Cu3In2Sb (Amm2)

This crystal was derived from Cu3In2Sn (Amm2; itself made from In by substitution) by replacing Sn by Sb.

Method
r2SCAN: meta-GGA DFT (VASP), gave the structure
PBEsol: plane-wave DFT (GPAW), relaxed for itself
SevenNet-0: machine-learned potential, relaxed for itself

Computing times, on virtual CPUs of a shared Intel Xeon server
Method | k-points | One run
r2SCAN (VASP) | 9×10×10 | not given
r2SCAN (GPAW) | 9×10×10 | 5.2 min on 8 CPUs
PBEsol (GPAW) | 9×10×10 | 2.7 min on 6 CPUs
SevenNet-0 | n/a | under 1 s on 1 CPU
One run is the wall time to compute the 6-atom cell from scratch, at fixed geometry with those k-points, plus any analysis of its bands, orbitals and charges, which differs between methods.

A machine-learned potential finds that this structure, once disturbed, distorts and gains at least 112 meV per atom. The density of states is a broadened average over interpolated bands, and can be 20% or more from the value at the Fermi level itself. The k-mesh alone can make changes of about 3% in the density of states, so its trend here is hardly resolved.

Structure
data_Cu3In2Sb
_symmetry_space_group_name_H-M 'Amm2'
_symmetry_Int_Tables_number 38
_cell_length_a 4.208
_cell_length_b 4.2
_cell_length_c 12.738
_cell_angle_alpha 90
_cell_angle_beta 90
_cell_angle_gamma 90
loop_
_atom_site_label
_atom_site_fract_x
_atom_site_fract_y
_atom_site_fract_z
Cu1 0 0 0.0093
Cu2 0.5 0 0.5113
Cu3 0.5 0 0.1143
In1 0.5 0 0.8682
In2 0 0 0.3509
Sb1 0 0 0.646

Stability
At 0 K, SevenNet-0 finds it unstable, with imaginary vibration at the zone centre (down to 38i cm⁻¹). In r2SCAN it is unstable against its elements.

Properties
Property | r2SCAN | PBEsol | SevenNet-0
Formation energy (eV/atom) | 0.149 | 0.130 | 0.117
Volume per atom (Å³) | 18.76 | 18.01 | 19.16
Density of states at E_F (states/eV per atom) | 0.33 | 0.34 | n/a

It has no band gap in r2SCAN.